Relaxed structures: ZrNbCN

Superlattices of ZrNbCN and ZrVCN were built with (100) interfaces. Each has n planes of Nb and then n of V, and n was varied. Indices refer to the conventional cell of the ordered crystal (Pmma). Each stands free: its atoms and lattice relaxed, so the two kinds of layer share one in-plane lattice. The two pure crystals are given unstrained, in the same structure.

ZrNbCN (Pmma), relaxed in PBEsol:
{"group": "Pmma", "cell": {"a": 5.376, "b": 3.115, "c": 5.448}, "sites": [["C", "2d", 0, 0.5, 0.5], ["N", "2a", 0, 0, 0], ["Nb", "2e", 0.25, 0, 0.6619], ["Zr", "2f", 0.25, 0.5, 0.1597]]}

ZrNbCN (Pmma), relaxed in HSE06:
{"group": "Pmma", "cell": {"a": 5.385, "b": 3.115, "c": 5.466}, "sites": [["C", "2d", 0, 0.5, 0.5], ["N", "2a", 0, 0, 0], ["Nb", "2e", 0.25, 0, 0.6608], ["Zr", "2f", 0.25, 0.5, 0.159]]}

ZrNbCN (Pmma), relaxed in HSE03+SOC:
{"group": "Pmma", "cell": {"a": 5.389, "b": 3.117, "c": 5.468}, "sites": [["C", "2d", 0, 0.5, 0.5], ["N", "2a", 0, 0, 0], ["Nb", "2e", 0.25, 0, 0.6607], ["Zr", "2f", 0.25, 0.5, 0.1591]]}

Zr2NbVC2N2 (Pmm2), 1 + 1 superlattice, relaxed in PBEsol:
{"group": "Pmm2", "cell": {"a": 3.07, "b": 5.296, "c": 5.387}, "sites": [["C", "2h", 0.5, 0.2388, 0.5054], ["N", "2g", 0, 0.2479, 0.9966], ["Nb", "1b", 0, 0.5, 0.3438], ["V", "1a", 0, 0, 0.6571], ["Zr", "1c", 0.5, 0, 0.1554], ["Zr", "1d", 0.5, 0.5, 0.8396]]}

Zr2NbVC2N2 (Pmm2), 1 + 1 superlattice, relaxed in HSE06:
{"group": "Pmm2", "cell": {"a": 3.067, "b": 5.309, "c": 5.405}, "sites": [["C", "2h", 0.5, 0.2392, 0.5056], ["N", "2g", 0, 0.2488, 0.9983], ["Nb", "1b", 0, 0.5, 0.3452], ["V", "1a", 0, 0, 0.6527], ["Zr", "1c", 0.5, 0, 0.1532], ["Zr", "1d", 0.5, 0.5, 0.8411]]}

Zr2NbVC2N2 (Pmm2), 1 + 1 superlattice, relaxed in HSE03+SOC:
{"group": "Pmm2", "cell": {"a": 3.069, "b": 5.313, "c": 5.408}, "sites": [["C", "2h", 0.5, 0.2392, 0.5056], ["N", "2g", 0, 0.2488, 0.9983], ["Nb", "1b", 0, 0.5, 0.3453], ["V", "1a", 0, 0, 0.6521], ["Zr", "1c", 0.5, 0, 0.1536], ["Zr", "1d", 0.5, 0.5, 0.8411]]}

Zr2NbVC2N2 (P2/m), 2 + 2 superlattice, relaxed in PBEsol:
{"group": "P2/m", "cell": {"a": 5.392, "b": 3.069, "c": 10.599, "beta": 90.23}, "sites": [["C", "1e", 0.5, 0.5, 0], ["C", "1h", 0.5, 0.5, 0.5], ["C", "2n", 0.4939, 0.5, 0.7411], ["N", "1a", 0, 0, 0], ["N", "1c", 0, 0, 0.5], ["N", "2m", 0.0028, 0, 0.7473], ["Nb", "2m", 0.3404, 0, 0.1283], ["V", "2m", 0.3473, 0, 0.6216], ["Zr", "2n", 0.1562, 0.5, 0.3777], ["Zr", "2n", 0.1604, 0.5, 0.8724]]}

Zr2NbVC2N2 (P2/m), 2 + 2 superlattice, relaxed in HSE06:
{"group": "P2/m", "cell": {"a": 5.411, "b": 3.066, "c": 10.63, "beta": 90.37}, "sites": [["C", "1e", 0.5, 0.5, 0], ["C", "1h", 0.5, 0.5, 0.5], ["C", "2n", 0.495, 0.5, 0.7417], ["N", "1a", 0, 0, 0], ["N", "1c", 0, 0, 0.5], ["N", "2m", 0.0013, 0, 0.7484], ["Nb", "2m", 0.3412, 0, 0.128], ["V", "2m", 0.3548, 0, 0.6212], ["Zr", "2n", 0.1536, 0.5, 0.3773], ["Zr", "2n", 0.1591, 0.5, 0.8729]]}

Zr2NbVC2N2 (P2/m), 2 + 2 superlattice, relaxed in HSE03+SOC:
{"group": "P2/m", "cell": {"a": 5.415, "b": 3.068, "c": 10.637, "beta": 90.35}, "sites": [["C", "1e", 0.5, 0.5, 0], ["C", "1h", 0.5, 0.5, 0.5], ["C", "2n", 0.4948, 0.5, 0.7416], ["N", "1a", 0, 0, 0], ["N", "1c", 0, 0, 0.5], ["N", "2m", 0.001, 0, 0.7484], ["Nb", "2m", 0.3414, 0, 0.128], ["V", "2m", 0.3545, 0, 0.6213], ["Zr", "2n", 0.154, 0.5, 0.3774], ["Zr", "2n", 0.1592, 0.5, 0.8728]]}

ZrVCN (Pmma), relaxed in PBEsol:
{"group": "Pmma", "cell": {"a": 5.232, "b": 3.017, "c": 5.333}, "sites": [["C", "2d", 0, 0.5, 0.5], ["N", "2a", 0, 0, 0], ["V", "2e", 0.25, 0, 0.6483], ["Zr", "2f", 0.25, 0.5, 0.1572]]}

ZrVCN (Pmma), relaxed in HSE06:
{"group": "Pmma", "cell": {"a": 5.245, "b": 3.014, "c": 5.351}, "sites": [["C", "2d", 0, 0.5, 0.5], ["N", "2a", 0, 0, 0], ["V", "2e", 0.25, 0, 0.6432], ["Zr", "2f", 0.25, 0.5, 0.1547]]}

ZrVCN (Pmma), relaxed in HSE03+SOC:
{"group": "Pmma", "cell": {"a": 5.249, "b": 3.015, "c": 5.356}, "sites": [["C", "2d", 0, 0.5, 0.5], ["N", "2a", 0, 0, 0], ["V", "2e", 0.25, 0, 0.6431], ["Zr", "2f", 0.25, 0.5, 0.1549]]}
